BaPdBiSb (Cmcm)

The starting structure is a calculated one from the Open Quantum Materials Database.

We optimised the atoms and lattice with plane-wave PBEsol in our DFT code, keeping the symmetry. We then ran the hybrid HSE06 (our DFT code) on the result. For comparison we relaxed it with the machine-learned potential PET-OMat-S.

Computing times, on virtual CPUs of a shared AMD EPYC server
Method | k-points | One run
PBEsol (our DFT code) | 8×8×8 | 2 min on 1 CPU
r2SCAN (VASP) | 8×8×8 | not given
HSE06 (our DFT code) | 8×8×8 | 96 s on 16 CPUs
PET-OMat-S | n/a | under 1 s on 1 CPU
One run is the wall time to compute the 8-atom cell from scratch, at fixed geometry with those k-points, plus any analysis of its bands, orbitals and charges, which differs between methods.

PBEsol: This metal's shear constants change too much with the k-mesh or smearing to give. HSE06 tends to make a metal's bands too wide and its moments too large, so a GGA is often nearer to measurement. The density of states is a broadened average over interpolated bands, and can be 20% or more from the value at the Fermi level itself.

Property | PBEsol | HSE06 | PET-OMat-S
Formation energy (eV/atom) | −0.760 | n/a | −0.712
Volume per atom (Å³) | 28.65 | n/a | 30.40
Bulk modulus (GPa) | 60 | n/a | 49
Density of states at E_F (states/eV per atom) | 0.35 | 0.28 | n/a
Highest phonon at Γ (cm⁻¹) | 181 | n/a | 173

It has no band gap in PBEsol. It has none in HSE06 either.

At 0 K, PBEsol finds no imaginary vibration at the zone centre.

{"space_group": "Cmcm (No. 63)", "abc_angstrom": [4.914, 18.88, 4.94], "angles": [90, 90, 90], "sites": [["Pd", "4c", 0, 0.3208, 0.25], ["Sb", "4c", 0, 0.4587, 0.25], ["Ba", "4c", 0, 0.1043, 0.25], ["Bi", "4c", 0, 0.7499, 0.25]]}